Relaxed structures: HfMoN2

Films of HfMoN2 with (11-20) faces were cut to different thicknesses. Each has the bulk's composition, and bare surfaces. The in-plane lattice was held at the bulk's, and all atoms relaxed.

The (11-20) surface of HfMoN2 (P-6m2), 4.5 Å film, relaxed in PBE (VASP):
12
Lattice="5.5614 0 0 0 5.2041 0 0 0 16.0058" pbc="T T F"
Hf 2.781 0.609 6.501
N 1.336 4.375 6.59
N 4.225 4.375 6.59
Mo 0 2.881 6.854
Mo 0 0.176 8.003
N 1.482 1.599 8.003
N 4.08 1.599 8.003
Hf 2.781 3.369 8.003
Mo 0 2.881 9.152
N 1.336 4.375 9.415
N 4.225 4.375 9.415
Hf 2.781 0.609 9.505

The (11-20) surface of HfMoN2 (P-6m2), 6.0 Å film, relaxed in PBE (VASP):
16
Lattice="5.5614 0 0 0 5.2041 0 0 0 17.5087" pbc="T T F"
Hf 2.781 0.629 6.472
N 1.336 4.365 6.557
N 4.226 4.365 6.557
Mo 0 2.897 6.781
Mo 0 0.097 8.015
N 1.397 1.672 7.97
N 4.164 1.672 7.97
Hf 2.781 3.386 7.955
Mo 0 2.699 9.493
N 1.397 4.274 9.538
N 4.164 4.274 9.538
Hf 2.781 0.784 9.553
Mo 0 0.295 10.728
N 1.336 1.763 10.951
N 4.226 1.763 10.951
Hf 2.781 3.231 11.037

The (11-20) surface of HfMoN2 (P-6m2), 7.5 Å film, relaxed in PBE (VASP):
20
Lattice="5.5614 0 0 0 5.2041 0 0 0 19.0116" pbc="T T F"
Hf 2.781 0.643 6.467
N 1.319 4.391 6.552
N 4.242 4.391 6.552
Mo 0 2.863 6.764
Hf 2.781 3.412 7.909
Mo 0 0.099 7.997
N 1.354 1.7 8.006
N 4.208 1.7 8.006
Hf 2.781 0.771 9.506
Mo 0 2.531 9.506
N 1.344 4.302 9.506
N 4.218 4.302 9.506
Mo 0 0.099 11.015
N 1.354 1.7 11.005
N 4.208 1.7 11.005
Hf 2.781 3.412 11.102
Mo 0 2.863 12.248
Hf 2.781 0.643 12.545
N 1.319 4.391 12.46
N 4.242 4.391 12.46

The (11-20) surface of HfMoN2 (P-6m2), 9.0 Å film, relaxed in PBE (VASP):
24
Lattice="5.5614 0 0 0 5.2041 0 0 0 20.5145" pbc="T T F"
Hf 2.781 0.644 6.451
N 1.322 4.398 6.544
N 4.239 4.398 6.544
Mo 0 2.865 6.789
Hf 2.781 3.423 7.889
Mo 0 0.115 7.993
N 1.344 1.715 8.021
N 4.217 1.715 8.021
Hf 2.781 0.808 9.471
Mo 0 2.558 9.549
N 1.343 4.293 9.519
N 4.218 4.293 9.519
N 1.343 1.691 10.996
N 4.218 1.691 10.996
Hf 2.781 3.41 11.044
Mo 0 5.16 10.965
Mo 0 2.717 12.521
N 1.344 4.317 12.494
N 4.217 4.317 12.494
Hf 2.781 0.821 12.625
Mo 0 0.263 13.726
N 1.322 1.796 13.97
N 4.239 1.796 13.97
Hf 2.781 3.246 14.063
